Relaxed structures: AuAg4In

In AuAg4In, every Ag atom was replaced by Cu or Pd. Each began in the structure of AuAg4In, and the atoms and the lattice relaxed within its symmetry.

AuAg4In (P3m1), relaxed in PBEsol (our DFT code):
{"group": "P3m1", "cell": {"a": 2.964, "c": 13.938}, "sites": [["Ag", "1a", 0, 0, 0.2472], ["Ag", "1c", "2/3", "1/3", 0.084], ["Ag", "1c", "2/3", "1/3", 0.4108], ["Ag", "1c", "2/3", "1/3", 0.7551], ["Au", "1a", 0, 0, 0.9195], ["In", "1a", 0, 0, 0.5833]]}

AuAg4In (P3m1), relaxed in AM05 (VASP):
{"group": "P3m1", "cell": {"a": 2.961, "c": 13.946}, "sites": [["Ag", "1a", 0, 0, 0.2472], ["Ag", "1c", "2/3", "1/3", 0.0838], ["Ag", "1c", "2/3", "1/3", 0.4109], ["Ag", "1c", "2/3", "1/3", 0.7552], ["Au", "1a", 0, 0, 0.9194], ["In", "1a", 0, 0, 0.5834]]}

AuAg4In (P3m1), relaxed in r2SCAN+SOC (our DFT code):
{"group": "P3m1", "cell": {"a": 2.999, "c": 14.065}, "sites": [["Ag", "1a", 0, 0, 0.2468], ["Ag", "1c", "2/3", "1/3", 0.0835], ["Ag", "1c", "2/3", "1/3", 0.4104], ["Ag", "1c", "2/3", "1/3", 0.756], ["Au", "1a", 0, 0, 0.9195], ["In", "1a", 0, 0, 0.5837]]}

AuAg4In (P3m1), relaxed in OFR2 (VASP):
{"group": "P3m1", "cell": {"a": 2.976, "c": 13.946}, "sites": [["Ag", "1a", 0, 0, 0.2471], ["Ag", "1c", "2/3", "1/3", 0.084], ["Ag", "1c", "2/3", "1/3", 0.4106], ["Ag", "1c", "2/3", "1/3", 0.7553], ["Au", "1a", 0, 0, 0.9195], ["In", "1a", 0, 0, 0.5834]]}

AuAg4In (P3m1), relaxed in HSE06 (our DFT code):
{"group": "P3m1", "cell": {"a": 3.018, "c": 14.204}, "sites": [["Ag", "1a", 0, 0, 0.2471], ["Ag", "1c", "2/3", "1/3", 0.0829], ["Ag", "1c", "2/3", "1/3", 0.4115], ["Ag", "1c", "2/3", "1/3", 0.7557], ["Au", "1a", 0, 0, 0.9188], ["In", "1a", 0, 0, 0.5839]]}

AuCu4In (P3m1), relaxed in PBEsol (our DFT code):
{"group": "P3m1", "cell": {"a": 2.825, "c": 12.463}, "sites": [["Au", "1a", 0, 0, 0.9254], ["Cu", "1a", 0, 0, 0.2477], ["Cu", "1c", "2/3", "1/3", 0.0971], ["Cu", "1c", "2/3", "1/3", 0.3985], ["Cu", "1c", "2/3", "1/3", 0.7542], ["In", "1a", 0, 0, 0.5771]]}

AuCu4In (P3m1), relaxed in AM05 (VASP):
{"group": "P3m1", "cell": {"a": 2.82, "c": 12.497}, "sites": [["Au", "1a", 0, 0, 0.9252], ["Cu", "1a", 0, 0, 0.2476], ["Cu", "1c", "2/3", "1/3", 0.0966], ["Cu", "1c", "2/3", "1/3", 0.3988], ["Cu", "1c", "2/3", "1/3", 0.7545], ["In", "1a", 0, 0, 0.5773]]}

AuCu4In (P3m1), relaxed in r2SCAN+SOC (our DFT code):
{"group": "P3m1", "cell": {"a": 2.847, "c": 12.477}, "sites": [["Au", "1a", 0, 0, 0.9255], ["Cu", "1a", 0, 0, 0.2474], ["Cu", "1c", "2/3", "1/3", 0.0973], ["Cu", "1c", "2/3", "1/3", 0.398], ["Cu", "1c", "2/3", "1/3", 0.7546], ["In", "1a", 0, 0, 0.5772]]}

AuCu4In (P3m1), relaxed in OFR2 (VASP):
{"group": "P3m1", "cell": {"a": 2.835, "c": 12.423}, "sites": [["Au", "1a", 0, 0, 0.9254], ["Cu", "1a", 0, 0, 0.2477], ["Cu", "1c", "2/3", "1/3", 0.0974], ["Cu", "1c", "2/3", "1/3", 0.3983], ["Cu", "1c", "2/3", "1/3", 0.7541], ["In", "1a", 0, 0, 0.5771]]}

AuCu4In (P3m1), relaxed in HSE06 (our DFT code):
{"group": "P3m1", "cell": {"a": 2.888, "c": 12.593}, "sites": [["Au", "1a", 0, 0, 0.9246], ["Cu", "1a", 0, 0, 0.247], ["Cu", "1c", "2/3", "1/3", 0.0949], ["Cu", "1c", "2/3", "1/3", 0.4003], ["Cu", "1c", "2/3", "1/3", 0.7549], ["In", "1a", 0, 0, 0.5782]]}

AuPd4In (P3m1), relaxed in PBEsol (our DFT code):
{"group": "P3m1", "cell": {"a": 2.892, "c": 13.215}, "sites": [["Au", "1a", 0, 0, 0.9175], ["In", "1a", 0, 0, 0.581], ["Pd", "1a", 0, 0, 0.2513], ["Pd", "1c", "2/3", "1/3", 0.0876], ["Pd", "1c", "2/3", "1/3", 0.4182], ["Pd", "1c", "2/3", "1/3", 0.7444]]}

AuPd4In (P3m1), relaxed in AM05 (VASP):
{"group": "P3m1", "cell": {"a": 2.887, "c": 13.217}, "sites": [["Au", "1a", 0, 0, 0.9177], ["In", "1a", 0, 0, 0.581], ["Pd", "1a", 0, 0, 0.2512], ["Pd", "1c", "2/3", "1/3", 0.0876], ["Pd", "1c", "2/3", "1/3", 0.4179], ["Pd", "1c", "2/3", "1/3", 0.7446]]}

AuPd4In (P3m1), relaxed in r2SCAN+SOC (our DFT code):
{"group": "P3m1", "cell": {"a": 2.927, "c": 13.243}, "sites": [["Au", "1a", 0, 0, 0.9174], ["In", "1a", 0, 0, 0.5811], ["Pd", "1a", 0, 0, 0.2515], ["Pd", "1c", "2/3", "1/3", 0.0871], ["Pd", "1c", "2/3", "1/3", 0.4192], ["Pd", "1c", "2/3", "1/3", 0.7438]]}

AuPd4In (P3m1), relaxed in OFR2 (VASP):
{"group": "P3m1", "cell": {"a": 2.905, "c": 13.199}, "sites": [["Au", "1a", 0, 0, 0.9177], ["In", "1a", 0, 0, 0.5809], ["Pd", "1a", 0, 0, 0.2513], ["Pd", "1c", "2/3", "1/3", 0.0878], ["Pd", "1c", "2/3", "1/3", 0.4182], ["Pd", "1c", "2/3", "1/3", 0.7442]]}

AuPd4In (P3m1), relaxed in HSE06 (our DFT code):
{"group": "P3m1", "cell": {"a": 2.943, "c": 13.187}, "sites": [["Au", "1a", 0, 0, 0.9171], ["In", "1a", 0, 0, 0.5809], ["Pd", "1a", 0, 0, 0.2523], ["Pd", "1c", "2/3", "1/3", 0.0869], ["Pd", "1c", "2/3", "1/3", 0.4209], ["Pd", "1c", "2/3", "1/3", 0.7419]]}

AuPd4In (P3m1), held on the lattice of AuAg4In, relaxed in r2SCAN (our DFT code):
{"group": "P3m1", "cell": {"a": 3.005, "c": 14.064}, "sites": [["Au", "1a", 0, 0, 0.9172], ["In", "1a", 0, 0, 0.5803], ["Pd", "1a", 0, 0, 0.2529], ["Pd", "1c", "2/3", "1/3", 0.0881], ["Pd", "1c", "2/3", "1/3", 0.4223], ["Pd", "1c", "2/3", "1/3", 0.7391]]}

AuPd4In (P3m1), held on the lattice of AuAg4In, relaxed in PBEsol (our DFT code):
{"group": "P3m1", "cell": {"a": 2.964, "c": 13.938}, "sites": [["Au", "1a", 0, 0, 0.9174], ["In", "1a", 0, 0, 0.5806], ["Pd", "1a", 0, 0, 0.2521], ["Pd", "1c", "2/3", "1/3", 0.0881], ["Pd", "1c", "2/3", "1/3", 0.4199], ["Pd", "1c", "2/3", "1/3", 0.7419]]}

AuPd4In (P3m1), held on the lattice of AuAg4In, relaxed in AM05 (VASP):
{"group": "P3m1", "cell": {"a": 2.961, "c": 13.946}, "sites": [["Au", "1a", 0, 0, 0.9176], ["In", "1a", 0, 0, 0.5806], ["Pd", "1a", 0, 0, 0.252], ["Pd", "1c", "2/3", "1/3", 0.088], ["Pd", "1c", "2/3", "1/3", 0.4199], ["Pd", "1c", "2/3", "1/3", 0.7419]]}

AuPd4In (P3m1), held on the lattice of AuAg4In, relaxed in r2SCAN+SOC (our DFT code):
{"group": "P3m1", "cell": {"a": 2.999, "c": 14.065}, "sites": [["Au", "1a", 0, 0, 0.9173], ["In", "1a", 0, 0, 0.5807], ["Pd", "1a", 0, 0, 0.2525], ["Pd", "1c", "2/3", "1/3", 0.0874], ["Pd", "1c", "2/3", "1/3", 0.422], ["Pd", "1c", "2/3", "1/3", 0.7401]]}

AuPd4In (P3m1), held on the lattice of AuAg4In, relaxed in OFR2 (VASP):
{"group": "P3m1", "cell": {"a": 2.976, "c": 13.946}, "sites": [["Au", "1a", 0, 0, 0.9176], ["In", "1a", 0, 0, 0.5804], ["Pd", "1a", 0, 0, 0.2522], ["Pd", "1c", "2/3", "1/3", 0.0884], ["Pd", "1c", "2/3", "1/3", 0.4205], ["Pd", "1c", "2/3", "1/3", 0.7409]]}

AuPd4In (P3m1), held on the lattice of AuAg4In, relaxed in HSE06 (our DFT code):
{"group": "P3m1", "cell": {"a": 3.018, "c": 14.2}, "sites": [["Au", "1a", 0, 0, 0.9177], ["In", "1a", 0, 0, 0.5799], ["Pd", "1a", 0, 0, 0.2545], ["Pd", "1c", "2/3", "1/3", 0.0869], ["Pd", "1c", "2/3", "1/3", 0.4263], ["Pd", "1c", "2/3", "1/3", 0.7348]]}
